Computed properties of Mg4Sc4ZnCu (Cmmm)

This crystal was derived from Mg2Sc2Cu (I4/mmm) by replacing 50% of the Cu by Zn in an ordered pattern.

Method
The geometry is from r2SCAN (our DFT code, 500 eV cutoff) under symmetry constraints. Values from the hybrid HSE06 (our DFT code), PBEsol (our DFT code) and the machine-learned potential PET-MAD-S 1.6 follow a separate relaxation.

Computing times, on virtual CPUs of a shared AMD EPYC server
Method | k-points | One run
r2SCAN (our DFT code) | 7×7×7 | 89 s on 1 CPU
PBEsol (our DFT code) | 7×7×7 | 49 s on 1 CPU
SCAN+rVV10 (VASP) | 7×7×7 | not given
r2SCAN+rVV10 (VASP) | 7×7×7 | not given
HSE06 (our DFT code) | 7×7×7 | 38 s on 12 CPUs
PET-MAD-S 1.6 | n/a | under 1 s on 1 CPU
One run is the wall time to compute the 10-atom cell from scratch, at fixed geometry with those k-points, plus any analysis of its bands, orbitals and charges, which differs between methods.

HSE06 tends to make a metal's bands too wide and its moments too large, so a GGA is often nearer to measurement. The density of states is a broadened average over interpolated bands, and can be 20% or more from the value at the Fermi level itself.

Structure
The crystal is orthorhombic (Cmmm). Its primitive cell in extended XYZ format, in Å:
10
Lattice="3.3264 0 -3.3264 3.3264 0 3.3264 -1.6632 -9.4865 1.6632" pbc="T T T"
Mg 1.663 -5.72 -1.663
Mg 1.663 -5.724 1.663
Mg 3.326 -3.762 0
Mg 0 -3.767 0
Sc 1.663 -1.575 -1.663
Sc 1.663 -1.577 1.663
Sc 3.326 -7.909 0
Sc 0 -7.912 0
Zn 0 0 0
Cu 3.326 0 0

Properties
Property | Method and value
Formation energy (eV/atom) | r2SCAN gives −0.159, HSE06 gives −0.152, PBEsol gives −0.139, PET-MAD-S 1.6 gives −0.170
Volume per atom (Å³) | r2SCAN gives 20.99, HSE06 gives 21.23, PBEsol gives 20.59, PET-MAD-S 1.6 gives 20.99
Bulk modulus (GPa) | HSE06 gives 56, PBEsol gives 55, PET-MAD-S 1.6 gives 51
Density of states within 0.4 eV of E_F (states/eV per atom) | r2SCAN gives 0.83, HSE06 gives 0.61, PBEsol gives 0.95
Shear modulus (GPa) | HSE06 gives 35, PBEsol gives 28, PET-MAD-S 1.6 gives 29
Debye temperature from elasticity (K) | HSE06 gives 398, PBEsol gives 353, PET-MAD-S 1.6 gives 361

It has no band gap in r2SCAN, and the states at the Fermi level are mainly Sc d. It has none in HSE06 either.

Stability
At 0 K, r2SCAN finds no imaginary vibration at the zone centre.